Relaxed structures: MgTe

In MgTe, one Mg atom in 24 was replaced by Cr, As or Ru. All runs used one cell of 48 atoms, in which the atoms and the lattice relaxed.

Cr substituting for Mg in MgTe (P63/mmc), 1 in 24, spin-polarized, relaxed in r2SCAN:
{"group": "R-3", "cell": {"a": 14.56, "c": 20.557}, "sites": [["Cr", "3a", 0, 0, 0], ["Mg", "3b", 0, 0, 0.5], ["Mg", "6c", 0, 0, 0.1655], ["Mg", "6c", 0, 0, 0.3332], ["Mg", "9d", 0, 0.5, 0.5], ["Mg", "9e", 0, 0.5, 0], ["Mg", "18f", 0.0001, 0.5001, 0.6666], ["Mg", "18f", 0.0007, 0.5002, 0.833], ["Te", "18f", 0.0001, 0.835, 0.0817], ["Te", "18f", 0.0001, 0.1669, 0.5834], ["Te", "18f", 0.0002, 0.8334, 0.7502], ["Te", "18f", 0.0003, 0.6664, 0.9162]]}

Cr substituting for Mg in MgTe (P63/mmc), 1 in 24, spin-polarized, relaxed in PBEsol:
{"group": "R-3", "cell": {"a": 14.45, "c": 20.39}, "sites": [["Cr", "3a", 0, 0, 0], ["Mg", "3b", 0, 0, 0.5], ["Mg", "6c", 0, 0, 0.1656], ["Mg", "6c", 0, 0, 0.3334], ["Mg", "9d", 0, 0.5, 0.5], ["Mg", "9e", 0, 0.5, 0], ["Mg", "18f", 0.0003, 0.5, 0.3334], ["Mg", "18f", 0.0015, 0.5009, 0.8326], ["Te", "18f", 0.0001, 0.833, 0.4167], ["Te", "18f", 0.0002, 0.1635, 0.9196], ["Te", "18f", 0.0003, 0.8335, 0.7503], ["Te", "18f", 0.0004, 0.6663, 0.916]]}

As substituting for Mg in MgTe (P63/mmc), 1 in 24, relaxed in r2SCAN:
{"group": "R-3", "cell": {"a": 14.566, "c": 20.677}, "sites": [["As", "3a", 0, 0, 0], ["Mg", "3b", 0, 0, 0.5], ["Mg", "6c", 0, 0, 0.1686], ["Mg", "6c", 0, 0, 0.3337], ["Mg", "9d", 0, 0.5, 0.5], ["Mg", "9e", 0, 0.5, 0], ["Mg", "18f", 0, 0.5002, 0.3332], ["Mg", "18f", 0.0012, 0.5026, 0.1659], ["Te", "18f", 0, 0.1655, 0.9167], ["Te", "18f", 0.0003, 0.6662, 0.9161], ["Te", "18f", 0.0005, 0.833, 0.7494], ["Te", "18f", 0.0012, 0.1676, 0.5834]]}

As substituting for Mg in MgTe (P63/mmc), 1 in 24, relaxed in PBEsol:
{"group": "R-3", "cell": {"a": 14.455, "c": 20.531}, "sites": [["As", "3a", 0, 0, 0], ["Mg", "3b", 0, 0, 0.5], ["Mg", "6c", 0, 0, 0.1692], ["Mg", "6c", 0, 0, 0.3339], ["Mg", "9d", 0, 0.5, 0.5], ["Mg", "9e", 0, 0.5, 0], ["Mg", "18f", 0, 0.4999, 0.6668], ["Mg", "18f", 0.001, 0.5026, 0.166], ["Te", "18f", 0, 0.1643, 0.9174], ["Te", "18f", 0.0005, 0.6661, 0.9159], ["Te", "18f", 0.0007, 0.8329, 0.7494], ["Te", "18f", 0.0014, 0.1678, 0.5835]]}

Ru substituting for Mg in MgTe (P63/mmc), 1 in 24, relaxed in r2SCAN:
{"group": "R-3", "cell": {"a": 14.553, "c": 20.4}, "sites": [["Mg", "3b", 0, 0, 0.5], ["Mg", "6c", 0, 0, 0.1602], ["Mg", "6c", 0, 0, 0.3321], ["Mg", "9d", 0, 0.5, 0.5], ["Mg", "9e", 0, 0.5, 0], ["Mg", "18f", 0.0021, 0.5011, 0.3338], ["Mg", "18f", 0.0029, 0.5008, 0.8311], ["Ru", "3a", 0, 0, 0], ["Te", "18f", 0.0001, 0.8388, 0.075], ["Te", "18f", 0.0001, 0.8333, 0.4162], ["Te", "18f", 0.0003, 0.834, 0.7517], ["Te", "18f", 0.0017, 0.6647, 0.9141]]}

Ru substituting for Mg in MgTe (P63/mmc), 1 in 24, relaxed in PBEsol:
{"group": "R-3", "cell": {"a": 14.452, "c": 20.229}, "sites": [["Mg", "3b", 0, 0, 0.5], ["Mg", "6c", 0, 0, 0.1603], ["Mg", "6c", 0, 0, 0.3324], ["Mg", "9d", 0, 0.5, 0.5], ["Mg", "9e", 0, 0.5, 0], ["Mg", "18f", 0.0036, 0.5016, 0.3338], ["Mg", "18f", 0.0041, 0.5022, 0.8304], ["Ru", "3a", 0, 0, 0], ["Te", "18f", 0.0001, 0.8342, 0.7519], ["Te", "18f", 0.0003, 0.1605, 0.9266], ["Te", "18f", 0.001, 0.8337, 0.4166], ["Te", "18f", 0.0017, 0.6645, 0.9139]]}
